Sb2Au2Sn (P3m1)

This crystal was modelled from In2Au2Sn (P3m1; itself made from Au3In2 by substitution) by replacing In by Sb.

The geometry is from r2SCAN (VASP, 500 eV cutoff) under symmetry constraints. Single-point runs followed with RPA@r2SCAN (VASP). Values from PBEsol (VASP) and the machine-learned potential PET-MAD-S 1.6 follow a separate relaxation.

Computing times, on virtual CPUs of a shared AMD EPYC server
Method | k-points | One run
r2SCAN (VASP) | 10×10×5 | not given
r2SCAN (GPAW) | 10×10×5 | 2.4 min on 8 CPUs
PBEsol (VASP) | 10×10×5 | not given
SCAN (VASP) | 10×10×5 | not given
MS0 (VASP) | 10×10×5 | not given
HSE06 (VASP) | 10×10×6 | not given
RPA@r2SCAN (VASP) | n/a | not given
PET-MAD-S 1.6 | n/a | under 1 s on 1 CPU
One run is the wall time to compute the 5-atom cell from scratch, at fixed geometry with those k-points, plus any analysis of its bands, orbitals and charges, which differs between methods. HSE06 (VASP) takes its exact exchange from every second k-point along each axis. The RPA's time for a cell covers about twenty starts of its program, on the primitive cell and several k-meshes, which count as one run.

The cell's proportions changed by 30% as it relaxed. The RPA's numerical error is about 5 meV per atom in a crystal with a clear gap and 15 in one without, or at times three times that, so it doesn't resolve smaller differences. The density of states is a broadened average over interpolated bands, and can be 20% or more from the value at the Fermi level itself.

The crystal is trigonal (P3m1). Its primitive cell in POSCAR format:
Sb2Au2Sn
1.0
4.1092 0 0
-2.0546 3.5587 0
0 0 8.5354
Sb Sn Au
2 1 2
Direct
0 0 0.367
0.6667 0.3333 0.5964
0 0 0.8429
0.6667 0.3333 0.1828
0.3333 0.6667 0.0108

Method | Formation energy (eV/atom) | Volume per atom (Å³) | Bulk modulus (GPa) | Density of states at E_F (states/eV per atom)
r2SCAN | 0.053 | 24.96 | n/a | 0.43
PBEsol | 0.014 | 24.26 | n/a | 0.48
RPA@r2SCAN | 0.089 | n/a | n/a | n/a
PET-MAD-S 1.6 | 0.084 | 25.12 | 61 | n/a

It has no band gap in r2SCAN. It has none in HSE06 either.

At 0 K, PET-MAD-S 1.6 finds no imaginary vibration in a supercell of 20 atoms. In r2SCAN it is unstable against its elements.